Relaxed structures: Mg2CdSe2Te

In Mg2CdSe2Te, one Cd atom in 6 was replaced by Zn, Hg or Tl. All runs used one cell of 36 atoms, in which the atoms and the lattice relaxed.

Mg2CdSe2Te (Cm), relaxed in r2SCAN (VASP):
{"group": "Cm", "cell": {"a": 7.525, "b": 13.13, "c": 7.085, "beta": 90.0}, "sites": [["Cd", "2a", 0.1837, 0.5, 0.0247], ["Cd", "2a", 0.3163, 0, 0.5247], ["Mg", "4b", 0.156, 0.1779, 0.9995], ["Mg", "4b", 0.3439, 0.3221, 0.4995], ["Se", "4b", 0.1608, 0.1737, 0.6355], ["Se", "4b", 0.3392, 0.3263, 0.1355], ["Te", "2a", 0.1799, 0.5, 0.6251], ["Te", "2a", 0.3201, 0, 0.1251]]}

Mg2CdSe2Te (Cm), relaxed in PBEsol (VASP):
{"group": "Cm", "cell": {"a": 7.507, "b": 13.047, "c": 7.067, "beta": 90.01}, "sites": [["Cd", "2a", 0.1829, 0.5, 0.0239], ["Cd", "2a", 0.3172, 0, 0.5239], ["Mg", "4b", 0.1563, 0.1776, 0.9996], ["Mg", "4b", 0.3437, 0.3224, 0.4996], ["Se", "4b", 0.1615, 0.1724, 0.6349], ["Se", "4b", 0.3385, 0.3276, 0.1349], ["Te", "2a", 0.1774, 0.5, 0.6271], ["Te", "2a", 0.3227, 0, 0.127]]}

Zn substituting for Cd in Mg2CdSe2Te (Cm), 1 in 6, relaxed in r2SCAN (VASP):
36
Lattice="0 -7.4963 -7.0637 -6.5266 3.754 -7.0698 6.5266 3.754 -7.0698" pbc="T T T"
Te 0 2.395 -16.791
Se -2.268 -1.195 -16.691
Se 2.268 -1.195 -16.691
Mg -2.305 -1.17 -14.114
Mg 2.305 -1.17 -14.114
Cd 0 2.376 -13.965
Te 0 5.107 -13.263
Se -4.266 -2.536 -13.179
Se 4.266 -2.536 -13.179
Se -2.28 1.222 -13.186
Se 2.28 1.222 -13.186
Te 0 -2.386 -13.106
Mg -4.165 -2.576 -10.602
Mg 4.165 -2.576 -10.602
Mg -2.298 1.156 -10.608
Mg 2.298 1.156 -10.608
Zn 0 -2.37 -10.439
Cd 0 5.147 -10.444
Te 0 -4.954 -9.759
Se -2.125 -1.264 -9.695
Se 2.125 -1.264 -9.695
Te 0 2.429 -9.695
Se -4.248 2.549 -9.647
Se 4.248 2.549 -9.647
Mg -2.293 -1.178 -7.107
Mg 2.293 -1.178 -7.107
Mg -4.196 2.584 -7.074
Mg 4.196 2.584 -7.074
Cd 0 -5.111 -6.93
Cd 0 2.406 -6.865
Te 0 -2.404 -6.156
Se -2.265 1.194 -6.114
Se 2.265 1.194 -6.114
Mg -2.307 1.186 -3.535
Mg 2.307 1.186 -3.535
Cd 0 -2.378 -3.337

Zn substituting for Cd in Mg2CdSe2Te (Cm), 1 in 6, relaxed in PBEsol (VASP):
36
Lattice="0 -7.4801 -7.0458 -6.4884 3.7442 -7.0502 6.4884 3.7442 -7.0502" pbc="T T T"
Se -2.239 -1.199 -16.65
Se 2.239 -1.199 -16.65
Te 0 2.404 -16.732
Mg -2.288 -1.172 -14.075
Mg 2.288 -1.172 -14.075
Cd 0 2.373 -13.931
Se -2.252 1.221 -13.154
Se 2.252 1.221 -13.154
Te 0 5.074 -13.211
Se -4.26 -2.527 -13.149
Se 4.26 -2.527 -13.149
Te 0 -2.404 -13.064
Mg -4.145 -2.568 -10.574
Mg 4.145 -2.568 -10.574
Mg -2.282 1.155 -10.578
Mg 2.282 1.155 -10.578
Zn 0 -2.364 -10.422
Cd 0 5.127 -10.417
Te 0 -4.923 -9.725
Se -2.099 -1.265 -9.676
Se 2.099 -1.265 -9.676
Te 0 2.439 -9.652
Se -4.24 2.536 -9.623
Se 4.24 2.536 -9.623
Mg -2.277 -1.179 -7.091
Mg 2.277 -1.179 -7.091
Mg -4.174 2.574 -7.052
Mg 4.174 2.574 -7.052
Cd 0 -5.093 -6.923
Cd 0 2.4 -6.848
Te 0 -2.418 -6.128
Se -2.236 1.192 -6.1
Se 2.236 1.192 -6.1
Mg -2.288 1.186 -3.522
Mg 2.288 1.186 -3.522
Cd 0 -2.379 -3.333

Hg substituting for Cd in Mg2CdSe2Te (Cm), 1 in 6, relaxed in r2SCAN (VASP):
36
Lattice="0 -7.5243 -7.0911 -6.5655 3.7638 -7.0928 6.5655 3.7638 -7.0928" pbc="T T T"
Se -2.282 -1.203 -16.768
Se 2.282 -1.203 -16.768
Te 0 2.413 -16.84
Mg -2.349 -1.162 -14.189
Mg 2.349 -1.162 -14.189
Cd 0 2.383 -14.009
Te 0 -2.409 -13.338
Te 0 5.121 -13.295
Se -4.284 -2.55 -13.217
Se 4.284 -2.55 -13.217
Se -2.282 1.216 -13.22
Se 2.282 1.216 -13.22
Mg -4.225 -2.581 -10.637
Mg 4.225 -2.581 -10.637
Mg -2.335 1.173 -10.64
Mg 2.335 1.173 -10.64
Hg 0 -2.432 -10.52
Cd 0 5.151 -10.463
Te 0 2.414 -9.756
Te 0 -5.137 -9.73
Se -2.284 -1.205 -9.672
Se 2.284 -1.205 -9.672
Se -4.283 2.556 -9.674
Se 4.283 2.556 -9.674
Mg -2.334 -1.173 -7.096
Mg 2.334 -1.173 -7.096
Mg -4.229 2.591 -7.095
Mg 4.229 2.591 -7.095
Cd 0 -5.135 -6.894
Cd 0 2.368 -6.928
Te 0 -2.402 -6.195
Se -2.281 1.213 -6.129
Se 2.281 1.213 -6.129
Mg -2.343 1.174 -3.551
Mg 2.343 1.174 -3.551
Cd 0 -2.378 -3.366

Hg substituting for Cd in Mg2CdSe2Te (Cm), 1 in 6, relaxed in PBEsol (VASP):
36
Lattice="0 -7.5067 -7.0734 -6.5239 3.7543 -7.0744 6.5239 3.7543 -7.0744" pbc="T T T"
Te 0 2.426 -16.781
Se -2.25 -1.207 -16.73
Se 2.25 -1.207 -16.73
Mg -2.331 -1.164 -14.153
Mg 2.331 -1.164 -14.153
Cd 0 2.383 -13.977
Te 0 -2.423 -13.292
Se -4.274 -2.541 -13.187
Se 4.274 -2.541 -13.187
Se -2.251 1.217 -13.191
Se 2.251 1.217 -13.191
Te 0 5.088 -13.246
Mg -4.202 -2.574 -10.609
Mg 4.202 -2.574 -10.609
Mg -2.317 1.172 -10.613
Mg 2.317 1.172 -10.613
Hg 0 -2.425 -10.496
Cd 0 5.132 -10.441
Te 0 -5.105 -9.692
Se -2.25 -1.208 -9.652
Se 2.25 -1.208 -9.652
Te 0 2.425 -9.719
Se -4.273 2.544 -9.653
Se 4.273 2.544 -9.653
Mg -2.315 -1.172 -7.078
Mg 2.315 -1.172 -7.078
Mg -4.207 2.582 -7.076
Mg 4.207 2.582 -7.076
Cd 0 -5.118 -6.884
Cd 0 2.369 -6.917
Te 0 -2.416 -6.165
Se -2.249 1.214 -6.118
Se 2.249 1.214 -6.118
Mg -2.323 1.173 -3.542
Mg 2.323 1.173 -3.542
Cd 0 -2.379 -3.362

Tl substituting for Cd in Mg2CdSe2Te (Cm), 1 in 6, relaxed in r2SCAN (VASP):
36
Lattice="0 -7.5633 -7.1068 -6.6165 3.759 -7.0828 6.6165 3.759 -7.0828" pbc="T T T"
Se -2.278 -1.271 -16.781
Se 2.278 -1.271 -16.781
Te 0 2.419 -16.828
Mg -2.356 -1.221 -14.196
Mg 2.356 -1.221 -14.196
Cd 0 2.344 -13.991
Te 0 -2.475 -13.385
Se -4.33 -2.594 -13.252
Se 4.33 -2.594 -13.252
Te 0 5.085 -13.271
Se -2.277 1.154 -13.196
Se 2.277 1.154 -13.196
Mg -4.351 -2.654 -10.678
Mg 4.351 -2.654 -10.678
Mg -2.403 1.171 -10.621
Mg 2.403 1.171 -10.621
Tl 0 -2.25 -10.351
Cd 0 5.074 -10.426
Te 0 -5.221 -9.766
Te 0 2.319 -9.749
Se -4.343 2.565 -9.684
Se 4.343 2.565 -9.684
Se -2.576 -1.17 -9.615
Se 2.576 -1.17 -9.615
Mg -2.413 -1.185 -7.055
Mg 2.413 -1.185 -7.055
Mg -4.283 2.573 -7.101
Mg 4.283 2.573 -7.101
Cd 0 -5.169 -6.943
Cd 0 2.334 -6.913
Te 0 -2.407 -6.269
Se -2.313 1.214 -6.13
Se 2.313 1.214 -6.13
Mg -2.367 1.186 -3.554
Mg 2.367 1.186 -3.554
Cd 0 -2.368 -3.424

Tl substituting for Cd in Mg2CdSe2Te (Cm), 1 in 6, relaxed in PBEsol (VASP):
36
Lattice="0 -7.5446 -7.0883 -6.571 3.7507 -7.0653 6.571 3.7507 -7.0653" pbc="T T T"
Te 0 2.446 -16.765
Se -2.241 -1.276 -16.739
Se 2.241 -1.276 -16.739
Mg -2.333 -1.223 -14.157
Mg 2.333 -1.223 -14.157
Cd 0 2.344 -13.955
Te 0 -2.486 -13.313
Se -4.319 -2.585 -13.226
Se 4.319 -2.585 -13.226
Se -2.243 1.153 -13.163
Se 2.243 1.153 -13.163
Te 0 5.053 -13.223
Mg -4.341 -2.653 -10.655
Mg 4.341 -2.653 -10.655
Mg -2.388 1.17 -10.591
Mg 2.388 1.17 -10.591
Cd 0 5.049 -10.406
Tl 0 -2.231 -10.311
Te 0 -5.169 -9.735
Te 0 2.329 -9.712
Se -4.334 2.563 -9.669
Se 4.334 2.563 -9.669
Se -2.555 -1.178 -9.596
Se 2.555 -1.178 -9.596
Mg -4.26 2.563 -7.088
Mg 4.26 2.563 -7.088
Mg -2.397 -1.185 -7.034
Mg 2.397 -1.185 -7.034
Cd 0 -5.154 -6.938
Cd 0 2.342 -6.904
Te 0 -2.423 -6.248
Se -2.279 1.218 -6.123
Se 2.279 1.218 -6.123
Mg -2.346 1.194 -3.549
Mg 2.346 1.194 -3.549
Cd 0 -2.361 -3.433
